Relaxed structures: Au3Ag3Sn2

One point defect at a time was put into Au3Ag3Sn2: Au-on-Sn antisite (site 1 of 2); Au vacancy (site 1 of 2). The perfect cell has 32 atoms. Its lattice was held, and the atoms relaxed.

A neutral Au-on-Sn antisite (site 1 of 2) in Au3Ag3Sn2 (Amm2), 32-atom cell, relaxed in PBE:
{"group": "Cmm2", "cell": {"a": 10.171, "b": 11.981, "c": 10.281}, "sites": [["Ag", "2a", 0, 0, 0.1565], ["Ag", "2b", 0, 0.5, 0.1663], ["Ag", "4e", 0, 0.2479, 0.6632], ["Ag", "8f", 0.2436, 0.1273, 0.5836], ["Ag", "8f", 0.2494, 0.3785, 0.0817], ["Au", "2a", 0, 0, 0.6662], ["Au", "4c", 0.25, 0.25, 0.332], ["Au", "4d", 0.2475, 0, 0.8303], ["Au", "4e", 0, 0.1219, 0.4191], ["Au", "4e", 0, 0.1228, 0.9108], ["Au", "4e", 0, 0.3721, 0.4225], ["Au", "4e", 0, 0.3768, 0.921], ["Sn", "2b", 0, 0.5, 0.6719], ["Sn", "4c", 0.25, 0.25, 0.8345], ["Sn", "4d", 0.2471, 0.5, 0.3364], ["Sn", "4e", 0, 0.2483, 0.1693]]}

A neutral Au vacancy (site 1 of 2) in Au3Ag3Sn2 (Amm2), 32-atom cell, relaxed in PBE:
{"group": "Cmm2", "cell": {"a": 10.171, "b": 11.981, "c": 10.281}, "sites": [["Ag", "4c", 0.25, 0.25, 0.6638], ["Ag", "4d", 0.2494, 0.5, 0.1607], ["Ag", "4e", 0, 0.1215, 0.0786], ["Ag", "4e", 0, 0.1275, 0.5848], ["Ag", "4e", 0, 0.3728, 0.5831], ["Ag", "4e", 0, 0.3795, 0.0793], ["Au", "2a", 0, 0, 0.8304], ["Au", "4e", 0, 0.2497, 0.3304], ["Au", "8f", 0.2424, 0.3769, 0.9174], ["Au", "8f", 0.2468, 0.1253, 0.4202], ["Sn", "2a", 0, 0, 0.334], ["Sn", "2b", 0, 0.5, 0.3337], ["Sn", "4c", 0.25, 0.25, 0.1697], ["Sn", "4d", 0.243, 0.5, 0.6744], ["Sn", "4e", 0, 0.2547, 0.8358]]}
